Relaxed structures: Cs3Ag2I

A uniaxial stress strained Cs3Ag2I along [100]. Positive strain is tensile. Indices refer to the conventional cell of the ordered crystal (P4/mmm). The atoms and the rest of the lattice relaxed, so that the only stress is the imposed one.

Cs3Ag2I (P4/mmm), -3% uniaxial strain along [100], relaxed in HSE06 (VASP):
{"group": "Pmmm", "cell": {"a": 4.465, "b": 4.632, "c": 13.937}, "sites": [["Ag", "2t", 0.5, 0.5, 0.1629], ["Cs", "1a", 0, 0, 0], ["Cs", "2q", 0, 0, 0.334], ["I", "1h", 0.5, 0.5, 0.5]]}

Cs3Ag2I (P4/mmm), -3% uniaxial strain along [100], relaxed in PBEsol (GPAW):
{"group": "Pmmm", "cell": {"a": 4.281, "b": 4.445, "c": 13.259}, "sites": [["Ag", "2t", 0.5, 0.5, 0.1575], ["Cs", "1a", 0, 0, 0], ["Cs", "2q", 0, 0, 0.3279], ["I", "1h", 0.5, 0.5, 0.5]]}

Cs3Ag2I (P4/mmm), -3% uniaxial strain along [100], relaxed in r2SCAN (VASP):
{"group": "Pmmm", "cell": {"a": 4.384, "b": 4.553, "c": 13.624}, "sites": [["Ag", "2t", 0.5, 0.5, 0.1589], ["Cs", "1a", 0, 0, 0], ["Cs", "2q", 0, 0, 0.3289], ["I", "1h", 0.5, 0.5, 0.5]]}

Cs3Ag2I (P4/mmm), -1.5% uniaxial strain along [100], relaxed in HSE06 (VASP):
{"group": "Pmmm", "cell": {"a": 4.534, "b": 4.618, "c": 13.896}, "sites": [["Ag", "2t", 0.5, 0.5, 0.1626], ["Cs", "1a", 0, 0, 0], ["Cs", "2q", 0, 0, 0.334], ["I", "1h", 0.5, 0.5, 0.5]]}

Cs3Ag2I (P4/mmm), -1.5% uniaxial strain along [100], relaxed in PBEsol (GPAW):
{"group": "Pmmm", "cell": {"a": 4.347, "b": 4.429, "c": 13.195}, "sites": [["Ag", "2t", 0.5, 0.5, 0.1566], ["Cs", "1a", 0, 0, 0], ["Cs", "2q", 0, 0, 0.3278], ["I", "1h", 0.5, 0.5, 0.5]]}

Cs3Ag2I (P4/mmm), -1.5% uniaxial strain along [100], relaxed in r2SCAN (VASP):
{"group": "Pmmm", "cell": {"a": 4.452, "b": 4.537, "c": 13.568}, "sites": [["Ag", "2t", 0.5, 0.5, 0.1584], ["Cs", "1a", 0, 0, 0], ["Cs", "2q", 0, 0, 0.3289], ["I", "1h", 0.5, 0.5, 0.5]]}

Cs3Ag2I (P4/mmm), +1.5% uniaxial strain along [100], relaxed in HSE06 (VASP):
{"group": "Pmmm", "cell": {"a": 4.59, "b": 4.672, "c": 13.824}, "sites": [["Ag", "2t", 0.5, 0.5, 0.1621], ["Cs", "1a", 0, 0, 0], ["Cs", "2q", 0, 0, 0.3342], ["I", "1h", 0.5, 0.5, 0.5]]}

Cs3Ag2I (P4/mmm), +1.5% uniaxial strain along [100], relaxed in PBEsol (GPAW):
{"group": "Pmmm", "cell": {"a": 4.397, "b": 4.479, "c": 13.066}, "sites": [["Ag", "2t", 0.5, 0.5, 0.1547], ["Cs", "1a", 0, 0, 0], ["Cs", "2q", 0, 0, 0.3276], ["I", "1h", 0.5, 0.5, 0.5]]}

Cs3Ag2I (P4/mmm), +1.5% uniaxial strain along [100], relaxed in r2SCAN (VASP):
{"group": "Pmmm", "cell": {"a": 4.506, "b": 4.588, "c": 13.453}, "sites": [["Ag", "2t", 0.5, 0.5, 0.1569], ["Cs", "1a", 0, 0, 0], ["Cs", "2q", 0, 0, 0.3288], ["I", "1h", 0.5, 0.5, 0.5]]}

Cs3Ag2I (P4/mmm), +3% uniaxial strain along [100], relaxed in HSE06 (VASP):
{"group": "Pmmm", "cell": {"a": 4.578, "b": 4.741, "c": 13.787}, "sites": [["Ag", "2t", 0.5, 0.5, 0.1619], ["Cs", "1a", 0, 0, 0], ["Cs", "2q", 0, 0, 0.3342], ["I", "1h", 0.5, 0.5, 0.5]]}

Cs3Ag2I (P4/mmm), +3% uniaxial strain along [100], relaxed in PBEsol (GPAW):
{"group": "Pmmm", "cell": {"a": 4.381, "b": 4.546, "c": 12.992}, "sites": [["Ag", "2t", 0.5, 0.5, 0.153], ["Cs", "1a", 0, 0, 0], ["Cs", "2q", 0, 0, 0.3274], ["I", "1h", 0.5, 0.5, 0.5]]}

Cs3Ag2I (P4/mmm), +3% uniaxial strain along [100], relaxed in r2SCAN (VASP):
{"group": "Pmmm", "cell": {"a": 4.492, "b": 4.656, "c": 13.396}, "sites": [["Ag", "2t", 0.5, 0.5, 0.156], ["Cs", "1a", 0, 0, 0], ["Cs", "2q", 0, 0, 0.3287], ["I", "1h", 0.5, 0.5, 0.5]]}

Cs3Ag2I (P4/mmm), +3% uniaxial strain along [100], other dimensions held, relaxed in HSE06 (VASP):
{"group": "Pmmm", "cell": {"a": 4.603, "b": 4.741, "c": 13.866}, "sites": [["Ag", "2t", 0.5, 0.5, 0.1622], ["Cs", "1a", 0, 0, 0], ["Cs", "2q", 0, 0, 0.3345], ["I", "1h", 0.5, 0.5, 0.5]]}

Cs3Ag2I (P4/mmm), +3% uniaxial strain along [100], other dimensions held, relaxed in PBEsol (GPAW):
{"group": "Pmmm", "cell": {"a": 4.413, "b": 4.546, "c": 13.131}, "sites": [["Ag", "2t", 0.5, 0.5, 0.1547], ["Cs", "1a", 0, 0, 0], ["Cs", "2q", 0, 0, 0.3282], ["I", "1h", 0.5, 0.5, 0.5]]}

Cs3Ag2I (P4/mmm), +3% uniaxial strain along [100], other dimensions held, relaxed in r2SCAN (VASP):
{"group": "Pmmm", "cell": {"a": 4.52, "b": 4.656, "c": 13.515}, "sites": [["Ag", "2t", 0.5, 0.5, 0.1573], ["Cs", "1a", 0, 0, 0], ["Cs", "2q", 0, 0, 0.3294], ["I", "1h", 0.5, 0.5, 0.5]]}
